Relaxed structures: Ni2AuIn

In Ni2AuIn, every Ni atom was replaced by Cu, Pd or Ag. Each began in the structure of Ni2AuIn, and the atoms and the lattice relaxed within its symmetry.

Ni2AuIn (P4/mmm), relaxed in AM05 (VASP):
{"group": "P4/mmm", "cell": {"a": 3.982, "c": 3.555}, "sites": [["Au", "1a", 0, 0, 0], ["In", "1c", 0.5, 0.5, 0], ["Ni", "2e", 0, 0.5, 0.5]]}

Ni2AuIn (P4/mmm), relaxed in SCAN+rVV10 (VASP):
{"group": "P4/mmm", "cell": {"a": 3.947, "c": 3.583}, "sites": [["Au", "1a", 0, 0, 0], ["In", "1c", 0.5, 0.5, 0], ["Ni", "2e", 0, 0.5, 0.5]]}

Cu2AuIn (P4/mmm), unstable to distortion according to a learned potential, relaxed in r2SCAN (VASP):
{"group": "P4/mmm", "cell": {"a": 4.061, "c": 3.732}, "sites": [["Au", "1a", 0, 0, 0], ["Cu", "2e", 0, 0.5, 0.5], ["In", "1c", 0.5, 0.5, 0]]}

Cu2AuIn (P4/mmm), unstable to distortion according to a learned potential, relaxed in PBEsol (GPAW):
{"group": "P4/mmm", "cell": {"a": 4.04, "c": 3.714}, "sites": [["Au", "1a", 0, 0, 0], ["Cu", "2e", 0, 0.5, 0.5], ["In", "1c", 0.5, 0.5, 0]]}

Cu2AuIn (P4/mmm), unstable to distortion according to a learned potential, relaxed in AM05 (VASP):
{"group": "P4/mmm", "cell": {"a": 4.034, "c": 3.7}, "sites": [["Au", "1a", 0, 0, 0], ["Cu", "2e", 0, 0.5, 0.5], ["In", "1c", 0.5, 0.5, 0]]}

Cu2AuIn (P4/mmm), unstable to distortion according to a learned potential, relaxed in SCAN+rVV10 (VASP):
{"group": "P4/mmm", "cell": {"a": 4.018, "c": 3.701}, "sites": [["Au", "1a", 0, 0, 0], ["Cu", "2e", 0, 0.5, 0.5], ["In", "1c", 0.5, 0.5, 0]]}

Pd2AuIn (P4/mmm), relaxed in AM05 (VASP):
{"group": "P4/mmm", "cell": {"a": 4.106, "c": 3.839}, "sites": [["Au", "1a", 0, 0, 0], ["In", "1c", 0.5, 0.5, 0], ["Pd", "2e", 0, 0.5, 0.5]]}

Pd2AuIn (P4/mmm), relaxed in SCAN+rVV10 (VASP):
{"group": "P4/mmm", "cell": {"a": 4.099, "c": 3.864}, "sites": [["Au", "1a", 0, 0, 0], ["In", "1c", 0.5, 0.5, 0], ["Pd", "2e", 0, 0.5, 0.5]]}

Ag2AuIn (P4/mmm), relaxed in r2SCAN (VASP):
{"group": "P4/mmm", "cell": {"a": 4.112, "c": 4.351}, "sites": [["Ag", "2e", 0, 0.5, 0.5], ["Au", "1a", 0, 0, 0], ["In", "1c", 0.5, 0.5, 0]]}

Ag2AuIn (P4/mmm), relaxed in PBEsol (GPAW):
{"group": "P4/mmm", "cell": {"a": 4.094, "c": 4.246}, "sites": [["Ag", "2e", 0, 0.5, 0.5], ["Au", "1a", 0, 0, 0], ["In", "1c", 0.5, 0.5, 0]]}

Ag2AuIn (P4/mmm), relaxed in AM05 (VASP):
{"group": "P4/mmm", "cell": {"a": 4.09, "c": 4.241}, "sites": [["Ag", "2e", 0, 0.5, 0.5], ["Au", "1a", 0, 0, 0], ["In", "1c", 0.5, 0.5, 0]]}

Ag2AuIn (P4/mmm), relaxed in SCAN+rVV10 (VASP):
{"group": "P4/mmm", "cell": {"a": 4.063, "c": 4.311}, "sites": [["Ag", "2e", 0, 0.5, 0.5], ["Au", "1a", 0, 0, 0], ["In", "1c", 0.5, 0.5, 0]]}

Ag2AuIn (P4/mmm), held on the lattice of Ni2AuIn, relaxed in r2SCAN (VASP):
{"group": "P4/mmm", "cell": {"a": 4.009, "c": 3.586}, "sites": [["Ag", "2e", 0, 0.5, 0.5], ["Au", "1a", 0, 0, 0], ["In", "1c", 0.5, 0.5, 0]]}

Ag2AuIn (P4/mmm), held on the lattice of Ni2AuIn, relaxed in PBEsol (GPAW):
{"group": "P4/mmm", "cell": {"a": 3.986, "c": 3.575}, "sites": [["Ag", "2e", 0, 0.5, 0.5], ["Au", "1a", 0, 0, 0], ["In", "1c", 0.5, 0.5, 0]]}

Ag2AuIn (P4/mmm), held on the lattice of Ni2AuIn, relaxed in AM05 (VASP):
{"group": "P4/mmm", "cell": {"a": 3.982, "c": 3.555}, "sites": [["Ag", "2e", 0, 0.5, 0.5], ["Au", "1a", 0, 0, 0], ["In", "1c", 0.5, 0.5, 0]]}

Ag2AuIn (P4/mmm), held on the lattice of Ni2AuIn, relaxed in SCAN+rVV10 (VASP):
{"group": "P4/mmm", "cell": {"a": 3.947, "c": 3.583}, "sites": [["Ag", "2e", 0, 0.5, 0.5], ["Au", "1a", 0, 0, 0], ["In", "1c", 0.5, 0.5, 0]]}
